Relaxed structures: Co2NiSi6

In Co2NiSi6, every Ni atom was replaced by Zr, Pd, Ir or Pt. Each began in the structure of Co2NiSi6, and the atoms and the lattice relaxed within its symmetry.

Co2IrSi6 (I4/mmm), held on the lattice of Co2NiSi6, relaxed in PBE (VASP):
{"group": "I4/mmm", "cell": {"a": 3.797, "c": 16.133}, "sites": [["Co", "4e", 0, 0, 0.3293], ["Ir", "2a", 0, 0, 0], ["Si", "4d", 0, 0.5, 0.25], ["Si", "8g", 0, 0.5, 0.0931]]}
